Relaxed structures: Na2Si2Se5

Biaxial strain was applied to Na2Si2Se5 in the (100) plane. Positive strain is tensile. Indices refer to the conventional cell of the ordered crystal (Cmcm). The atoms and the rest of the lattice relaxed, so that the only stress is the imposed one.

Na2Si2Se5 (Cmcm), -0.75% biaxial strain in the (100) plane, relaxed in PBEsol (VASP):
{"group": "Cmcm", "cell": {"a": 13.372, "b": 13.044, "c": 10.775}, "sites": [["Na", "8e", 0.1481, 0, 0], ["Na", "8g", 0.1734, 0.2442, 0.75], ["Se", "4c", 0, 0.1475, 0.25], ["Se", "4c", 0, 0.4398, 0.75], ["Se", "8f", 0, 0.1557, 0.587], ["Se", "8g", 0.2271, 0.0469, 0.25], ["Se", "16h", 0.1426, 0.3525, 0.0745], ["Si", "8f", 0, 0.2537, 0.081], ["Si", "8g", 0.1347, 0.4532, 0.25]]}

Na2Si2Se5 (Cmcm), -1.5% biaxial strain in the (100) plane, relaxed in PBEsol (VASP):
{"group": "Cmcm", "cell": {"a": 13.453, "b": 12.946, "c": 10.694}, "sites": [["Na", "8e", 0.1481, 0, 0], ["Na", "8g", 0.1744, 0.2419, 0.75], ["Se", "4c", 0, 0.1453, 0.25], ["Se", "4c", 0, 0.4382, 0.75], ["Se", "8f", 0, 0.1542, 0.5889], ["Se", "8g", 0.2283, 0.0475, 0.25], ["Se", "16h", 0.1416, 0.3523, 0.0733], ["Si", "8f", 0, 0.2527, 0.0804], ["Si", "8g", 0.1338, 0.4538, 0.25]]}

Na2Si2Se5 (Cmcm), -2.25% biaxial strain in the (100) plane, relaxed in PBEsol (VASP):
{"group": "Cmcm", "cell": {"a": 13.538, "b": 12.847, "c": 10.613}, "sites": [["Na", "8e", 0.1481, 0, 0], ["Na", "8g", 0.1744, 0.2401, 0.75], ["Se", "4c", 0, 0.1429, 0.25], ["Se", "4c", 0, 0.4369, 0.75], ["Se", "8f", 0, 0.1526, 0.5907], ["Se", "8g", 0.2296, 0.048, 0.25], ["Se", "16h", 0.1407, 0.352, 0.0721], ["Si", "8f", 0, 0.2517, 0.0797], ["Si", "8g", 0.1329, 0.4543, 0.25]]}

Na2Si2Se5 (Cmcm), -2.25% biaxial strain in the (100) plane, other dimensions held, relaxed in PBEsol (VASP):
{"group": "Cmcm", "cell": {"a": 13.287, "b": 12.847, "c": 10.613}, "sites": [["Na", "8e", 0.1485, 0, 0], ["Na", "8g", 0.1756, 0.2402, 0.75], ["Se", "4c", 0, 0.1459, 0.25], ["Se", "4c", 0, 0.4352, 0.75], ["Se", "8f", 0, 0.1536, 0.5904], ["Se", "8g", 0.226, 0.0499, 0.25], ["Se", "16h", 0.1431, 0.3538, 0.0718], ["Si", "8f", 0, 0.2535, 0.0791], ["Si", "8g", 0.1347, 0.4556, 0.25]]}
